Relaxed structures: MoFeB8

In MoFeB8, every Mo atom was replaced by V, Mn or W. Each began in the structure of MoFeB8, and the atoms and the lattice relaxed within its symmetry.

MnFeB8 (C2/m), held on the lattice of MoFeB8, spin-polarized, relaxed in PBE (GPAW):
{"group": "C2/m", "cell": {"a": 7.359, "b": 3.006, "c": 7.281, "beta": 98.44}, "sites": [["B", "4i", 0.0672, 0.5, 0.2257], ["B", "4i", 0.0674, 0, 0.7269], ["B", "4i", 0.2263, 0.5, 0.0673], ["B", "4i", 0.2274, 0, 0.5686], ["Fe", "2a", 0, 0, 0], ["Mn", "2d", 0, 0.5, 0.5]]}
